Relaxed structures: RbAu

One point defect at a time was put into RbAu: Au vacancy; Rb interstitial. The perfect cell has 32 atoms. Its lattice was held, and the atoms relaxed.

RbAu (Pm-3m), relaxed in PBEsol (Quantum ESPRESSO):
{"group": "Pm-3m", "cell": {"a": 4.019}, "sites": [["Au", "1a", 0, 0, 0], ["Rb", "1b", 0.5, 0.5, 0.5]]}

A neutral Au vacancy in RbAu (Pm-3m), 32-atom cell, relaxed in PBEsol (Quantum ESPRESSO):
{"group": "Fm-3m", "cell": {"a": 16.076}, "sites": [["Au", "4b", 0, 0, 0.5], ["Au", "8c", 0.25, 0.25, 0.25], ["Au", "24d", 0, 0.25, 0.25], ["Au", "24e", 0, 0, 0.2456], ["Rb", "32f", 0.1247, 0.1247, 0.3753], ["Rb", "32f", 0.1283, 0.1283, 0.1283]]}

A neutral Rb interstitial in RbAu (Pm-3m), 32-atom cell, relaxed in PBEsol (Quantum ESPRESSO):
33
Lattice="8.0381 0 8.0381 0 8.0381 8.0381 0 -8.0381 8.0381" pbc="T T T"
Au 0.157 -0.482 3.813
Au 3.997 0.043 4.067
Rb 1.902 1.764 6.043
Rb 2.171 -1.764 6.23
Au 4.375 0.428 7.978
Au 4.582 3.29 8.001
Au 0.01 -0.02 8.412
Rb 7.764 -0.08 8.49
Rb 2.082 -5.973 10.145
Rb 2.451 5.875 10.05
Rb 1.95 -2.178 10.166
Rb 2.047 2.142 10.228
Rb 5.359 -1.82 10.529
Rb 5.778 1.865 10.74
Au 7.961 -3.402 11.614
Au 7.967 3.916 12.014
Au 3.963 -4.263 12.215
Au 4.219 4.202 12.361
Au 3.736 0.061 12.771
Rb 6.373 -5.983 13.533
Au 1.113 -0.038 13.56
Rb 6.251 6.21 13.807
Rb 6.071 -2.04 14.247
Rb 1.997 2.871 14.238
Rb 6.143 1.991 14.313
Rb 2.1 -2.875 14.433
Au 3.244 0.05 15.558
Au 4.531 4.414 15.992
Au 7.479 -4.511 16.429
Au 7.521 4.479 16.732
Rb 5.683 1.993 17.926
Rb 5.845 -2.127 17.984
Au 7.863 0.003 19.247
